Relaxed structures: Pd5SnGe

In Pd5SnGe, every Sn atom was replaced by Al, In or Sb. Each began in the structure of Pd5SnGe, and the atoms and the lattice relaxed within its symmetry.

Pd5SnGe (P4/mmm), relaxed in optB88-vdW (VASP):
{"group": "P4/mmm", "cell": {"a": 4.045, "c": 7.066}, "sites": [["Ge", "1b", 0, 0, 0.5], ["Pd", "1a", 0, 0, 0], ["Pd", "4i", 0, 0.5, 0.2872], ["Sn", "1c", 0.5, 0.5, 0]]}

Pd5AlGe (P4/mmm), relaxed in PBEsol (our DFT code):
{"group": "P4/mmm", "cell": {"a": 3.936, "c": 6.787}, "sites": [["Al", "1c", 0.5, 0.5, 0], ["Ge", "1b", 0, 0, 0.5], ["Pd", "1a", 0, 0, 0], ["Pd", "4i", 0, 0.5, 0.2771]]}

Pd5AlGe (P4/mmm), relaxed in optB88-vdW (VASP):
{"group": "P4/mmm", "cell": {"a": 3.991, "c": 6.877}, "sites": [["Al", "1c", 0.5, 0.5, 0], ["Ge", "1b", 0, 0, 0.5], ["Pd", "1a", 0, 0, 0], ["Pd", "4i", 0, 0.5, 0.2759]]}

Pd5InGe (P4/mmm), relaxed in optB88-vdW (VASP):
{"group": "P4/mmm", "cell": {"a": 4.051, "c": 7.046}, "sites": [["Ge", "1b", 0, 0, 0.5], ["In", "1c", 0.5, 0.5, 0], ["Pd", "1a", 0, 0, 0], ["Pd", "4i", 0, 0.5, 0.2876]]}

Pd5SbGe (P4/mmm), relaxed in PBEsol (our DFT code):
{"group": "P4/mmm", "cell": {"a": 3.993, "c": 6.979}, "sites": [["Ge", "1b", 0, 0, 0.5], ["Pd", "1a", 0, 0, 0], ["Pd", "4i", 0, 0.5, 0.2878], ["Sb", "1c", 0.5, 0.5, 0]]}

Pd5SbGe (P4/mmm), relaxed in optB88-vdW (VASP):
{"group": "P4/mmm", "cell": {"a": 4.047, "c": 7.127}, "sites": [["Ge", "1b", 0, 0, 0.5], ["Pd", "1a", 0, 0, 0], ["Pd", "4i", 0, 0.5, 0.2892], ["Sb", "1c", 0.5, 0.5, 0]]}

Pd5AlGe (P4/mmm), held on the lattice of Pd5SnGe, relaxed in r2SCAN (our DFT code):
{"group": "P4/mmm", "cell": {"a": 4.016, "c": 6.986}, "sites": [["Al", "1c", 0.5, 0.5, 0], ["Ge", "1b", 0, 0, 0.5], ["Pd", "1a", 0, 0, 0], ["Pd", "4i", 0, 0.5, 0.2763]]}

Pd5AlGe (P4/mmm), held on the lattice of Pd5SnGe, relaxed in PBEsol (our DFT code):
{"group": "P4/mmm", "cell": {"a": 3.989, "c": 6.943}, "sites": [["Al", "1c", 0.5, 0.5, 0], ["Ge", "1b", 0, 0, 0.5], ["Pd", "1a", 0, 0, 0], ["Pd", "4i", 0, 0.5, 0.2765]]}

Pd5AlGe (P4/mmm), held on the lattice of Pd5SnGe, relaxed in optB88-vdW (VASP):
{"group": "P4/mmm", "cell": {"a": 4.045, "c": 7.066}, "sites": [["Al", "1c", 0.5, 0.5, 0], ["Ge", "1b", 0, 0, 0.5], ["Pd", "1a", 0, 0, 0], ["Pd", "4i", 0, 0.5, 0.2751]]}
